Relaxed structures: TaCoGe

In TaCoGe, a fraction x of the Co atoms was replaced by Ir. Every composition used one cell of 12 atoms with 4 of these sites, and the atoms and the lattice relaxed.

TaCoGe (Pnma), relaxed in r2SCAN (VASP):
{"group": "Pnma", "cell": {"a": 6.281, "b": 3.719, "c": 7.082}, "sites": [["Co", "4c", 0.1396, 0.25, 0.4364], ["Ge", "4c", 0.2302, 0.75, 0.618], ["Ta", "4c", 0.0204, 0.25, 0.8168]]}

TaCoGe (Pnma), relaxed in PBEsol (Quantum ESPRESSO):
{"group": "Pnma", "cell": {"a": 6.239, "b": 3.709, "c": 7.054}, "sites": [["Co", "4c", 0.1403, 0.25, 0.4371], ["Ge", "4c", 0.2311, 0.75, 0.6184], ["Ta", "4c", 0.021, 0.25, 0.8162]]}

Ta4Co3IrGe4 (Pm), relaxed in PBEsol (Quantum ESPRESSO):
{"group": "Pm", "cell": {"a": 6.285, "b": 3.748, "c": 7.153, "beta": 90.38}, "sites": [["Co", "1a", 0.1414, 0, 0.4386], ["Co", "1b", 0.3567, 0.5, 0.937], ["Co", "1b", 0.8635, 0.5, 0.5588], ["Ge", "1a", 0.2588, 0, 0.1233], ["Ge", "1a", 0.7724, 0, 0.3931], ["Ge", "1b", 0.2304, 0.5, 0.6193], ["Ge", "1b", 0.7381, 0.5, 0.8637], ["Ir", "1a", 0.6428, 0, 0.0645], ["Ta", "1a", 0.0284, 0, 0.8156], ["Ta", "1a", 0.5164, 0, 0.6823], ["Ta", "1b", 0.4764, 0.5, 0.3218], ["Ta", "1b", 0.9747, 0.5, 0.1822]]}

Ta2CoIrGe2 (Pmc21), relaxed in PBEsol (Quantum ESPRESSO):
{"group": "Pmc2_1", "cell": {"a": 3.78, "b": 7.244, "c": 6.335}, "sites": [["Co", "2b", 0.5, 0.1904, 0.8605], ["Ge", "2a", 0, 0.3595, 0.7617], ["Ge", "2b", 0.5, 0.1143, 0.237], ["Ir", "2a", 0, 0.315, 0.1441], ["Ta", "2a", 0, 0.0656, 0.5231], ["Ta", "2b", 0.5, 0.4267, 0.4736]]}

Ta4CoIr3Ge4 (Pm), relaxed in PBEsol (Quantum ESPRESSO):
{"group": "Pm", "cell": {"a": 6.359, "b": 3.834, "c": 7.317, "beta": 90.08}, "sites": [["Co", "1a", 0.1403, 0, 0.4417], ["Ge", "1a", 0.2551, 0, 0.1375], ["Ge", "1a", 0.7657, 0, 0.3776], ["Ge", "1b", 0.2383, 0.5, 0.6097], ["Ge", "1b", 0.7434, 0.5, 0.8762], ["Ir", "1a", 0.6432, 0, 0.062], ["Ir", "1b", 0.3527, 0.5, 0.9337], ["Ir", "1b", 0.8591, 0.5, 0.5613], ["Ta", "1a", 0.0324, 0, 0.8223], ["Ta", "1a", 0.5207, 0, 0.6775], ["Ta", "1b", 0.4746, 0.5, 0.3182], ["Ta", "1b", 0.9746, 0.5, 0.1823]]}

TaIrGe (Pnma), relaxed in PBEsol (Quantum ESPRESSO):
{"group": "Pnma", "cell": {"a": 6.392, "b": 3.879, "c": 7.385}, "sites": [["Ge", "4c", 0.2432, 0.75, 0.6224], ["Ir", "4c", 0.1438, 0.25, 0.437], ["Ta", "4c", 0.0266, 0.25, 0.8203]]}
